Computed properties of YNiSi (P4/nmm)

The starting structure is a calculated one from the Alexandria database (agm002242141).

Method
The DFT code relaxed the cell in r2SCAN, with the DFT code's soft PAW datasets, plane waves to 500 eV, Gaussian smearing of 0.1 eV. A copy was also relaxed with the hybrid HSE06.

Computing times, on virtual CPUs of a shared AMD EPYC server
Method | k-points | One run
r2SCAN | 9×9×6 | 34 s on 1 CPU
r2SCAN+rVV10 | 9×9×6 | 22 s on 1 CPU
HSE06 | 7×7×5 | 67 s on 2 CPUs
PBEsol+DMFT (w2dynamics) | 10×10×6 | not given
One run is the wall time to compute the 6-atom cell from scratch, at fixed geometry with those k-points, plus any analysis of its bands, orbitals and charges, which differs between methods. DMFT's k-points and times are for primitive cells, which can have fewer atoms, and one run covers its bands and all the iterations of its loop.

The properties listed below are for a state with no moment on Ni. The plasma energy is the unscreened one, from the bands' slopes on the Fermi surface, which was sampled on a fine grid of its own, and not on the k-mesh. It is not the plasmon's energy, which is shifted by transitions between bands. Among metals that have been measured, Drude fits to optical data mostly come within 10% of such values for simple and noble metals. They are up to about 40% lower for transition metals and their compounds, and lower still for strongly correlated ones. The mean over directions is a root mean square. The resistivity is only the part that phonons cause in a perfect, ordered crystal, by the Boltzmann equation with harmonic phonons and no thermal expansion. In tests, half of 74 compounds measured 1.1 to 2 times r2SCAN's value, or 1.2 to 2.1 times PBEsol's, in part from their defects. A quarter measured more, carbides often several times as much, and a few about a third less than was computed. With a mean free path under about 3 nm a real metal's resistivity begins to saturate. That is left out, and may be why PBEsol puts titanium's and vanadium's about 25% high. Vanadium's is 60% high in r2SCAN, which makes its coupling too strong. The mean over directions is the inverse of the mean conductivity, and is near a polycrystal's value. HSE06 tends to make a metal's bands too wide and its moments too large, so a GGA is often nearer to measurement.

Structure
The crystal is tetragonal (P4/nmm). Its primitive cell in JSON:
{"lattice_angstrom": [[4.0679, 0.0, 0.0], [0.0, 4.0679, 0.0], [0.0, 0.0, 6.4131]], "species": ["Si", "Si", "Ni", "Ni", "Y", "Y"], "fractional": [[0.5, 0.0, 0.8105], [0.0, 0.5, 0.1895], [0.0, 0.0, 0.0], [0.5, 0.5, 0.0], [0.5, 0.0, 0.3152], [0.0, 0.5, 0.6848]]}

Properties
Formation energy (eV/atom): r2SCAN gives −0.818, HSE06 gives −0.836
Volume per atom (Å³): r2SCAN gives 17.69, HSE06 gives 17.68
Resistivity from phonons at 300 K (mean over directions), in μΩ cm: r2SCAN gives 76.0
Drude plasma energy (mean over directions), in eV: r2SCAN gives 3.24

It has no band gap in r2SCAN, and the states at the Fermi level are mainly Y d and Ni d. It has none in HSE06 either. Dynamical mean-field theory (PBEsol+DMFT in w2dynamics; U = 8.5 eV and J = 0.93 eV on Ni d) describes the paramagnet at 600 K. Such results depend on U and J. The paramagnet is a Fermi liquid. It has a mass enhancement of 1.1 and no large unscreened d moment.

Experiment
A sample of this composition has been made, with a cell that fits Pnma (Höting et al., 2014).

Stability
At 0 K, r2SCAN finds no imaginary vibration in a supercell of 108 atoms.